Relaxed structures: In2Ga2STe5

Films of In2Ga2STe5 with (010) faces were cut to different thicknesses. Each has the bulk's composition, and bare surfaces. Indices refer to the conventional cell of the ordered crystal (Cm). The in-plane lattice was held at the bulk's, and all atoms relaxed.

The (010) surface of In2Ga2STe5 (Cm), 4.2 Å film, relaxed in HSE06:
20
Lattice="12.2709 0.0323 0 -5.915 12.8369 0 0 0 15.0765" pbc="T T F"
Te 3.472 3.491 5.515
Te 6.452 6.873 5.927
S -0.409 8.01 6.216
Te -0.098 12.274 6.303
Te 3.567 9.923 6.587
Ga 6.137 9.15 7
Ga 4.827 5.207 7.056
Te -1.261 4.283 7.426
In -1.479 9.871 7.382
In 4.546 1.674 7.465
In 1.589 8.093 7.611
In 1.479 3.453 7.695
Te -4.219 10.701 7.651
Ga 1.87 11.626 8.021
Ga 9.095 2.731 8.076
Te 6.524 3.505 8.489
Te 2.86 5.855 8.773
S 2.549 1.591 8.86
Te 9.409 0.455 9.149
Te 0.514 9.91 9.562

The (010) surface of In2Ga2STe5 (Cm), 4.2 Å film, relaxed in PBEsol:
20
Lattice="11.9542 0 0 -5.7953 12.5723 0 0 0 15.0765" pbc="T T F"
Te 3.355 3.478 5.518
Te 6.511 6.653 6.239
Te -0.114 11.983 6.168
S -0.517 7.738 6.285
Te 3.408 9.603 6.456
Ga 5.953 8.983 7.019
Ga 4.724 5.059 7.18
In 4.377 1.575 7.396
In -1.513 9.689 7.383
Te -1.276 4.387 7.491
Te -4.174 10.673 7.586
In 1.385 3.403 7.693
In 1.48 7.862 7.681
Ga 1.826 11.345 7.897
Ga 8.851 2.697 8.058
Te 6.306 3.316 8.621
Te 9.408 0.367 8.838
S 2.381 1.452 8.792
Te 2.784 5.697 8.908
Te 0.457 9.764 9.558

The (010) surface of In2Ga2STe5 (Cm), 4.2 Å film, relaxed in r2SCAN:
20
Lattice="12.2588 -0.0006 0 -5.9435 12.8159 0 0 0 15.0765" pbc="T T F"
Te 3.45 3.505 5.532
Te 6.529 6.806 6.119
S -0.447 7.959 6.208
Te -0.135 12.244 6.234
Te 3.522 9.841 6.52
Ga 6.09 9.135 6.996
Ga 4.809 5.167 7.133
In -1.515 9.852 7.347
In 4.515 1.635 7.449
Te -1.277 4.341 7.541
Te -4.249 10.749 7.535
In 1.543 8.043 7.627
In 1.456 3.444 7.73
Ga 1.838 11.575 7.943
Ga 9.061 2.727 8.08
Te 6.493 3.433 8.556
Te 2.837 5.836 8.843
S 2.525 1.551 8.868
Te 9.501 0.398 8.958
Te 0.478 9.913 9.545

The (010) surface of In2Ga2STe5 (Cm), 6.2 Å film, relaxed in HSE06 (doubtful: the cell's symmetry or starting geometry may have kept it from a lower structure):
30
Lattice="12.2709 0.0323 0 -5.915 12.8369 0 0 0 17.1531" pbc="T T F"
Te 3.486 0.046 4.97
Te 4.148 12.763 5.333
Te -1.166 3.899 6.122
Te 5.038 4.183 6.263
Te 4.897 8.674 6.282
S -1.18 8.972 6.424
Ga 9.608 2.002 6.726
In 3.314 2.154 6.681
In -2.708 10.768 6.654
Ga 3.545 10.747 6.752
S 1.737 2.07 8.577
Te 7.763 2.092 8.577
In 0.036 4.296 8.577
Ga 6.155 4.524 8.577
Te 1.713 6.456 8.577
Te 7.809 6.491 8.577
Ga 6.091 8.407 8.577
In -0.128 8.471 8.577
Te -4.711 10.834 8.577
Te 1.706 10.957 8.577
Ga 9.608 2.002 10.427
Ga 3.545 10.747 10.401
In 3.314 2.154 10.472
In -2.708 10.768 10.499
S -1.18 8.972 10.73
Te 5.038 4.183 10.89
Te 4.897 8.674 10.871
Te -1.166 3.899 11.031
Te 4.148 12.763 11.82
Te 3.486 0.046 12.183

The (010) surface of In2Ga2STe5 (Cm), 6.2 Å film, relaxed in PBEsol (doubtful: the cell's symmetry or starting geometry may have kept it from a lower structure):
30
Lattice="11.9542 0 0 -5.7953 12.5723 0 0 0 17.1531" pbc="T T F"
Te 3.708 0.01 5.142
Te 4.284 12.489 5.619
Te -1.289 4.019 6.175
Te 4.786 4.289 6.304
Te 4.654 8.323 6.327
S -1.298 8.539 6.448
In 3.212 2.149 6.732
In -2.671 10.451 6.711
Ga 9.302 2.013 6.806
Ga 3.412 10.447 6.831
S 1.566 1.944 8.577
Te 7.367 2.011 8.577
In 0.071 4.204 8.577
Ga 6.033 4.455 8.577
Te 1.823 6.294 8.577
Te 7.738 6.365 8.577
In -0.116 8.211 8.577
Ga 5.963 8.217 8.577
Te -4.725 10.683 8.577
Te 1.498 10.742 8.577
Ga 9.302 2.013 10.347
Ga 3.412 10.447 10.322
In 3.212 2.149 10.421
In -2.671 10.451 10.442
S -1.298 8.539 10.705
Te 4.786 4.289 10.849
Te 4.654 8.323 10.826
Te -1.289 4.019 10.979
Te 4.284 12.489 11.534
Te 3.708 0.01 12.011

The (010) surface of In2Ga2STe5 (Cm), 6.2 Å film, relaxed in r2SCAN (doubtful: the cell's symmetry or starting geometry may have kept it from a lower structure):
30
Lattice="12.2588 -0.0006 0 -5.9435 12.8159 0 0 0 17.1531" pbc="T T F"
Te 3.699 0.006 5.092
Te 4.284 12.739 5.532
Te -1.259 3.997 6.144
Te 4.951 4.241 6.281
Te 4.811 8.603 6.3
S -1.271 8.814 6.436
In 3.294 2.154 6.715
In -2.723 10.674 6.691
Ga 9.57 2.032 6.779
Ga 3.504 10.692 6.806
S 1.659 2.038 8.577
Te 7.666 2.089 8.577
In 0.043 4.283 8.577
Ga 6.136 4.516 8.577
Te 1.753 6.418 8.577
Te 7.795 6.478 8.577
In -0.138 8.391 8.577
Ga 6.06 8.377 8.577
Te -4.769 10.826 8.577
Te 1.606 10.909 8.577
Ga 3.504 10.692 10.348
Ga 9.57 2.032 10.374
In 3.294 2.154 10.438
In -2.723 10.674 10.462
S -1.271 8.814 10.717
Te 4.951 4.241 10.872
Te 4.811 8.603 10.853
Te -1.259 3.997 11.009
Te 4.284 12.739 11.621
Te 3.699 0.006 12.061

The (010) surface of In2Ga2STe5 (Cm), 8.3 Å film, relaxed in HSE06:
40
Lattice="12.2709 0.0323 0 -5.915 12.8369 0 0 0 19.2296" pbc="T T F"
Te 3.436 0.099 5.224
Te 10.569 0.086 5.81
S -1.13 8.722 6.129
Te 4.65 8.557 6.212
Te -1.265 4.215 6.325
In -2.612 10.567 6.464
Te 4.596 3.935 6.573
Ga 3.672 10.815 6.832
Ga 9.744 2.157 7.041
In 3.478 1.602 7.543
In 0.039 8.727 8.242
Ga 6.215 8.41 8.287
Te -4.703 10.7 8.315
Ga 6.249 4.425 8.449
Te 7.844 6.433 8.413
Te 1.726 11.034 8.526
Te 7.711 2.123 8.679
In 0.054 4.326 8.726
S 1.455 2.253 9.009
Te 1.612 6.653 9.279
Te 4.569 0.235 9.951
S -1.502 8.672 10.22
In -2.904 10.744 10.503
Te 4.753 8.542 10.55
Te 4.683 4.615 10.704
Ga 3.291 10.843 10.781
Te 4.886 12.852 10.817
Ga 9.172 1.991 10.943
Te -1.746 4.281 10.914
In 2.996 2.309 10.988
In 0.521 8.021 11.686
Ga 6.787 8.576 12.189
Ga 6.63 4.396 12.398
Te 1.639 10.353 12.657
In 0.345 4.149 12.766
Te -4.223 10.634 12.905
Te 7.608 2.138 13.017
S 1.828 2.304 13.1
Te 7.611 6.504 13.419
Te 0.479 6.517 14.006

The (010) surface of In2Ga2STe5 (Cm), 8.3 Å film, relaxed in PBEsol:
40
Lattice="11.9542 0 0 -5.7953 12.5723 0 0 0 19.2296" pbc="T T F"
Te 3.553 0.098 5.304
Te 10.489 0.051 5.951
S -1.263 8.347 6.133
Te -1.245 4.25 6.347
Te 4.467 8.231 6.303
In -2.591 10.304 6.504
Te 4.255 4.021 6.723
Ga 3.567 10.535 6.855
Ga 9.526 2.124 7.062
In 3.411 1.552 7.639
In -0.013 8.476 8.198
Ga 6.042 8.238 8.369
Te -4.665 10.599 8.358
Ga 6.043 4.369 8.505
Te 7.714 6.302 8.519
Te 1.567 10.848 8.458
Te 7.433 2.037 8.62
In 0.101 4.214 8.736
S 1.317 2.042 9.057
Te 1.701 6.512 9.22
Te 4.598 0.226 10.009
S -1.58 8.328 10.172
In -2.797 10.5 10.494
Te 4.535 8.323 10.609
Te 10.611 0.016 10.711
Ga 3.146 10.655 10.725
Te 4.464 4.562 10.772
Ga 8.939 1.952 10.86
Te -1.768 4.313 10.872
In 2.884 2.19 11.031
In 0.513 7.838 11.591
Ga 6.628 8.41 12.168
Ga 6.464 4.249 12.375
Te 1.358 10.308 12.507
In 0.307 4.018 12.726
Te 7.365 1.945 12.927
Te -4.143 10.536 12.882
S 1.634 2.061 13.096
Te 7.592 6.338 13.278
Te 0.656 6.384 13.926

The (010) surface of In2Ga2STe5 (Cm), 8.3 Å film, relaxed in r2SCAN:
40
Lattice="12.2588 -0.0006 0 -5.9435 12.8159 0 0 0 19.2296" pbc="T T F"
Te 3.548 0.074 5.253
Te 10.62 0.059 5.879
S -1.219 8.624 6.134
Te 4.612 8.501 6.239
Te -1.262 4.232 6.31
In -2.642 10.519 6.483
Te 4.517 3.976 6.619
Ga 3.641 10.764 6.839
Ga 9.743 2.146 7.041
In 3.482 1.587 7.572
In -0.005 8.671 8.226
Ga 6.175 8.39 8.318
Te -4.737 10.715 8.335
Te 7.817 6.422 8.428
Ga 6.213 4.423 8.467
Te 1.668 11.003 8.492
Te 7.681 2.116 8.645
In 0.064 4.299 8.718
S 1.419 2.19 9.013
Te 1.63 6.629 9.243
Te 4.602 0.221 9.987
S -1.553 8.598 10.217
In -2.908 10.707 10.512
Te 4.71 8.524 10.584
Te 4.64 4.595 10.737
Te 10.789 0.014 10.801
Ga 3.242 10.831 10.762
Ga 9.147 1.982 10.912
Te -1.765 4.307 10.895
In 2.967 2.263 11.004
In 0.51 7.995 11.658
Ga 6.772 8.554 12.188
Ga 6.613 4.356 12.39
Te 1.546 10.384 12.611
In 0.33 4.111 12.746
Te -4.234 10.64 12.919
Te 7.584 2.093 12.991
S 1.752 2.216 13.095
Te 7.649 6.467 13.35
Te 0.576 6.482 13.976
